Relaxed structures: W3MoGe4Si4

One point defect at a time was put into W3MoGe4Si4: Ge vacancy (next to 1 Ge, 4 Si and 5 W); Ge vacancy (next to 1 Mo, 5 Si and 4 W); Mo vacancy. The perfect cell has 48 atoms. Its lattice was held, and the atoms relaxed.

W3MoGe4Si4 (P4mm), relaxed in r2SCAN:
{"group": "P4mm", "cell": {"a": 3.267, "c": 15.987}, "sites": [["Ge", "1a", 0, 0, 0.1657], ["Ge", "1a", 0, 0, 0.3332], ["Ge", "1a", 0, 0, 0.833], ["Ge", "1b", 0.5, 0.5, 0.583], ["Mo", "1a", 0, 0, 0.9991], ["Si", "1a", 0, 0, 0.6697], ["Si", "1b", 0.5, 0.5, 0.0793], ["Si", "1b", 0.5, 0.5, 0.4195], ["Si", "1b", 0.5, 0.5, 0.92], ["W", "1a", 0, 0, 0.4993], ["W", "1b", 0.5, 0.5, 0.2491], ["W", "1b", 0.5, 0.5, 0.7492]]}

W3MoGe4Si4 (P4mm), relaxed in PBEsol:
{"group": "P4mm", "cell": {"a": 3.252, "c": 16.009}, "sites": [["Ge", "1a", 0, 0, 0.5833], ["Ge", "1b", 0.5, 0.5, 0.1653], ["Ge", "1b", 0.5, 0.5, 0.3333], ["Ge", "1b", 0.5, 0.5, 0.8335], ["Mo", "1b", 0.5, 0.5, 0.9991], ["Si", "1a", 0, 0, 0.0793], ["Si", "1a", 0, 0, 0.4191], ["Si", "1a", 0, 0, 0.92], ["Si", "1b", 0.5, 0.5, 0.6694], ["W", "1a", 0, 0, 0.249], ["W", "1a", 0, 0, 0.7493], ["W", "1b", 0.5, 0.5, 0.4993]]}

A neutral Ge vacancy (next to 1 Ge, 4 Si and 5 W) in W3MoGe4Si4 (P4mm), 48-atom cell, relaxed in r2SCAN:
{"group": "I4mm", "cell": {"a": 6.535, "c": 31.973}, "sites": [["Ge", "2a", 0, 0, 0.0834], ["Ge", "2a", 0, 0, 0.4103], ["Ge", "2a", 0, 0, 0.583], ["Ge", "2a", 0, 0, 0.8316], ["Ge", "2a", 0, 0, 0.9177], ["Ge", "4b", 0, 0.5, 0.0834], ["Ge", "4b", 0, 0.5, 0.3333], ["Ge", "4b", 0, 0.5, 0.4175], ["Ge", "8c", 0.2483, 0.2483, 0.709], ["Mo", "2a", 0, 0, 0.0007], ["Mo", "2a", 0, 0, 0.4997], ["Mo", "4b", 0, 0.5, 0.0009], ["Si", "2a", 0, 0, 0.1658], ["Si", "2a", 0, 0, 0.6652], ["Si", "4b", 0, 0.5, 0.1654], ["Si", "8c", 0.236, 0.236, 0.2923], ["Si", "8c", 0.2469, 0.2469, 0.46], ["Si", "8c", 0.2491, 0.2491, 0.0397], ["W", "2a", 0, 0, 0.2488], ["W", "2a", 0, 0, 0.7505], ["W", "4b", 0, 0.5, 0.25], ["W", "8c", 0.2431, 0.2431, 0.8759], ["W", "8c", 0.2497, 0.2497, 0.6254]]}

A neutral Ge vacancy (next to 1 Ge, 4 Si and 5 W) in W3MoGe4Si4 (P4mm), 48-atom cell, relaxed in PBEsol:
{"group": "I4mm", "cell": {"a": 6.504, "c": 32.018}, "sites": [["Ge", "2a", 0, 0, 0.0833], ["Ge", "2a", 0, 0, 0.4105], ["Ge", "2a", 0, 0, 0.5829], ["Ge", "2a", 0, 0, 0.8315], ["Ge", "2a", 0, 0, 0.9177], ["Ge", "4b", 0, 0.5, 0.0832], ["Ge", "4b", 0, 0.5, 0.3333], ["Ge", "4b", 0, 0.5, 0.4175], ["Ge", "8c", 0.2481, 0.2481, 0.709], ["Mo", "2a", 0, 0, 0.0006], ["Mo", "2a", 0, 0, 0.4997], ["Mo", "4b", 0, 0.5, 0.0008], ["Si", "2a", 0, 0, 0.1658], ["Si", "2a", 0, 0, 0.6653], ["Si", "4b", 0, 0.5, 0.1655], ["Si", "8c", 0.2351, 0.2351, 0.2926], ["Si", "8c", 0.2469, 0.2469, 0.4599], ["Si", "8c", 0.2492, 0.2492, 0.0397], ["W", "2a", 0, 0, 0.2488], ["W", "2a", 0, 0, 0.7506], ["W", "4b", 0, 0.5, 0.2501], ["W", "8c", 0.2436, 0.2436, 0.8759], ["W", "8c", 0.2498, 0.2498, 0.6253]]}

A neutral Ge vacancy (next to 1 Mo, 5 Si and 4 W) in W3MoGe4Si4 (P4mm), 48-atom cell, relaxed in r2SCAN:
{"group": "I4mm", "cell": {"a": 6.535, "c": 31.973}, "sites": [["Ge", "2a", 0, 0, 0.3333], ["Ge", "2a", 0, 0, 0.4176], ["Ge", "2a", 0, 0, 0.5814], ["Ge", "2a", 0, 0, 0.8334], ["Ge", "2a", 0, 0, 0.9177], ["Ge", "4b", 0, 0.5, 0.0831], ["Ge", "4b", 0, 0.5, 0.3335], ["Ge", "4b", 0, 0.5, 0.4176], ["Ge", "8c", 0.247, 0.247, 0.2078], ["Mo", "2a", 0, 0, 0.5006], ["Mo", "2a", 0, 0, 0.9987], ["Mo", "4b", 0, 0.5, 0.0001], ["Si", "2a", 0, 0, 0.1576], ["Si", "2a", 0, 0, 0.6653], ["Si", "4b", 0, 0.5, 0.165], ["Si", "8c", 0.2339, 0.2339, 0.0421], ["Si", "8c", 0.2479, 0.2479, 0.4616], ["Si", "8c", 0.2493, 0.2493, 0.7901], ["W", "2a", 0, 0, 0.2504], ["W", "2a", 0, 0, 0.7504], ["W", "4b", 0, 0.5, 0.2507], ["W", "8c", 0.2445, 0.2445, 0.6258], ["W", "8c", 0.2498, 0.2498, 0.3752]]}

A neutral Ge vacancy (next to 1 Mo, 5 Si and 4 W) in W3MoGe4Si4 (P4mm), 48-atom cell, relaxed in PBEsol:
{"group": "I4mm", "cell": {"a": 6.504, "c": 32.018}, "sites": [["Ge", "2a", 0, 0, 0.3332], ["Ge", "2a", 0, 0, 0.4177], ["Ge", "2a", 0, 0, 0.5811], ["Ge", "2a", 0, 0, 0.8334], ["Ge", "2a", 0, 0, 0.9177], ["Ge", "4b", 0, 0.5, 0.083], ["Ge", "4b", 0, 0.5, 0.3334], ["Ge", "4b", 0, 0.5, 0.4178], ["Ge", "8c", 0.247, 0.247, 0.2077], ["Mo", "2a", 0, 0, 0.5006], ["Mo", "2a", 0, 0, 0.9987], ["Mo", "4b", 0, 0.5, 0.0001], ["Si", "2a", 0, 0, 0.1576], ["Si", "2a", 0, 0, 0.6652], ["Si", "4b", 0, 0.5, 0.165], ["Si", "8c", 0.233, 0.233, 0.0423], ["Si", "8c", 0.2478, 0.2478, 0.4616], ["Si", "8c", 0.2493, 0.2493, 0.7902], ["W", "2a", 0, 0, 0.2504], ["W", "2a", 0, 0, 0.7503], ["W", "4b", 0, 0.5, 0.2507], ["W", "8c", 0.2447, 0.2447, 0.6257], ["W", "8c", 0.2498, 0.2498, 0.3752]]}

A neutral Mo vacancy in W3MoGe4Si4 (P4mm), 48-atom cell, relaxed in r2SCAN:
{"group": "I4mm", "cell": {"a": 6.535, "c": 31.973}, "sites": [["Ge", "2a", 0, 0, 0.081], ["Ge", "2a", 0, 0, 0.3335], ["Ge", "2a", 0, 0, 0.418], ["Ge", "2a", 0, 0, 0.5826], ["Ge", "2a", 0, 0, 0.8344], ["Ge", "2a", 0, 0, 0.9197], ["Ge", "4b", 0, 0.5, 0.0832], ["Ge", "4b", 0, 0.5, 0.3334], ["Ge", "4b", 0, 0.5, 0.4175], ["Ge", "8c", 0.2499, 0.2499, 0.7083], ["Mo", "2a", 0, 0, 0.5004], ["Mo", "4b", 0, 0.5, 0.0005], ["Si", "2a", 0, 0, 0.1642], ["Si", "2a", 0, 0, 0.6649], ["Si", "4b", 0, 0.5, 0.1652], ["Si", "8c", 0.2475, 0.2475, 0.0392], ["Si", "8c", 0.2477, 0.2477, 0.9611], ["Si", "8c", 0.25, 0.25, 0.2904], ["W", "2a", 0, 0, 0.2501], ["W", "2a", 0, 0, 0.7508], ["W", "4b", 0, 0.5, 0.2504], ["W", "8c", 0.2496, 0.2496, 0.1254], ["W", "8c", 0.2497, 0.2497, 0.8754]]}

A neutral Mo vacancy in W3MoGe4Si4 (P4mm), 48-atom cell, relaxed in PBEsol:
{"group": "I4mm", "cell": {"a": 6.504, "c": 32.018}, "sites": [["Ge", "2a", 0, 0, 0.0809], ["Ge", "2a", 0, 0, 0.3335], ["Ge", "2a", 0, 0, 0.4182], ["Ge", "2a", 0, 0, 0.5823], ["Ge", "2a", 0, 0, 0.8343], ["Ge", "2a", 0, 0, 0.9196], ["Ge", "4b", 0, 0.5, 0.083], ["Ge", "4b", 0, 0.5, 0.3334], ["Ge", "4b", 0, 0.5, 0.4176], ["Ge", "8c", 0.2499, 0.2499, 0.7082], ["Mo", "2a", 0, 0, 0.5004], ["Mo", "4b", 0, 0.5, 0.0004], ["Si", "2a", 0, 0, 0.1643], ["Si", "2a", 0, 0, 0.665], ["Si", "4b", 0, 0.5, 0.1653], ["Si", "8c", 0.2465, 0.2465, 0.0392], ["Si", "8c", 0.2467, 0.2467, 0.9612], ["Si", "8c", 0.2499, 0.2499, 0.2906], ["W", "2a", 0, 0, 0.2501], ["W", "2a", 0, 0, 0.7508], ["W", "4b", 0, 0.5, 0.2504], ["W", "8c", 0.2498, 0.2498, 0.1254], ["W", "8c", 0.2499, 0.2499, 0.8754]]}
